Relaxed structures: GaAlAs2

Films of GaAlAs2 with (100) faces were cut to different thicknesses. Each has the bulk's composition, and bare surfaces. Indices refer to the conventional cell of the ordered crystal (Pmn21). On the hexagonal axes of the simpler crystal in which Al and Ga aren't told apart, (100) is of the type {11-20}. The in-plane lattice was held at the bulk's, and all atoms relaxed.

GaAlAs2 (Pmn21), relaxed in PBE (GPAW):
{"group": "Pmn2_1", "cell": {"a": 4.06, "b": 7.019, "c": 6.674}, "sites": [["Al", "2a", 0, 0.4177, 0.5], ["As", "2a", 0, 0.085, 0.3751], ["As", "2a", 0, 0.4187, 0.8732], ["Ga", "2a", 0, 0.0838, 0.9998]]}

The (100) surface of GaAlAs2 (Pmn21), 4.1 Å film, relaxed in PBE (GPAW):
8
Lattice="7.0194 0 0 0 6.6743 0 0 0 15.03" pbc="T T F"
As 4.157 2.366 6.279
As 6.357 5.718 6.271
Al 4.385 0.121 7.216
Ga 6.145 3.461 7.207
Ga 0.874 0.124 7.823
Al 2.635 3.458 7.814
As 0.662 2.381 8.759
As 2.862 5.703 8.751

The (100) surface of GaAlAs2 (Pmn21), 6.1 Å film, relaxed in PBE (GPAW):
12
Lattice="7.0194 0 0 0 6.6743 0 0 0 17.0601" pbc="T T F"
As 3.936 2.456 6.289
As 6.579 5.818 6.276
Al 4.455 0.156 6.921
Ga 6.067 3.5 6.89
As 0.609 2.409 8.53
Al 3.038 3.161 8.53
As 2.913 5.716 8.53
Ga 0.466 6.529 8.53
Al 4.455 0.156 10.139
Ga 6.067 3.5 10.17
As 3.936 2.456 10.771
As 6.579 5.818 10.784

The (100) surface of GaAlAs2 (Pmn21), 8.1 Å film, relaxed in PBE (GPAW):
16
Lattice="7.0194 0 0 0 6.6743 0 0 0 19.0901" pbc="T T F"
As 3.981 2.467 6.282
As 6.539 5.826 6.279
Al 4.477 0.203 7.033
Ga 6.059 3.535 6.994
Al 2.99 3.223 8.426
Ga 0.535 6.579 8.432
As 0.615 2.432 8.549
As 2.92 5.741 8.557
As 4.099 2.404 10.533
As 6.404 5.769 10.541
Ga 6.485 3.242 10.658
Al 4.029 6.56 10.664
Ga 0.96 0.198 12.096
Al 2.542 3.54 12.057
As 0.48 2.489 12.811
As 3.039 5.805 12.808
